Orthorhombic Au3Zn2 from first principles

This crystal was derived from Au3Cu2 (Immm) by replacing Cu by Zn.

How was it computed?
The geometry is from PBEsol (our DFT code, 420 eV cutoff) under symmetry constraints. Values from the hybrid HSE12 (our DFT code) follow a separate relaxation.

Computing times, on virtual CPUs of a shared AMD EPYC server
Method | k-points | One run
PBEsol (our DFT code) | 12×12×12 | 59 s on 1 CPU
MVS (VASP) | 12×12×12 | not given
HSE12 (our DFT code) | 10×10×10 | 57 s on 8 CPUs
One run is the wall time to compute the 5-atom cell from scratch, at fixed geometry with those k-points, plus any analysis of its bands, orbitals and charges, which differs between methods.

HSE12 tends to make a metal's bands too wide and its moments too large, so a GGA is often nearer to measurement. HSE12 is a refit of the screened hybrid HSE06, with more exact exchange. The density of states is a broadened average over interpolated bands, and can be 20% or more from the value at the Fermi level itself.

Where are the atoms?
data_Au3Zn2
_symmetry_space_group_name_H-M 'Immm'
_symmetry_Int_Tables_number 71
_cell_length_a 2.992
_cell_length_b 3.561
_cell_length_c 14.724
_cell_angle_alpha 90
_cell_angle_beta 90
_cell_angle_gamma 90
loop_
_atom_site_label
_atom_site_fract_x
_atom_site_fract_y
_atom_site_fract_z
Zn1 0 0 0.3989
Au1 0 0 0
Au2 0 0 0.1921

What does the calculation predict?
Property | PBEsol | HSE12
Formation energy (eV/atom) | −0.195 | n/a
Volume per atom (Å³) | 15.69 | 16.22
Bulk modulus (GPa) | 148 | n/a
Density of states at E_F (states/eV per atom) | 0.24 | 0.19
Shear modulus (GPa) | 28 | n/a
Debye temperature from elasticity (K) | 183 | n/a
Highest phonon at Γ (cm⁻¹) | 162 | n/a

It has no band gap in PBEsol. It has none in HSE12 either. r2SCAN in our DFT code has no result, as it relaxes the crystal to another structure. The machine-learned potential SevenNet-0 has no result, as it relaxes the crystal to another structure.

What is known of its stability?
At 0 K, PBEsol finds no imaginary vibration at the zone centre.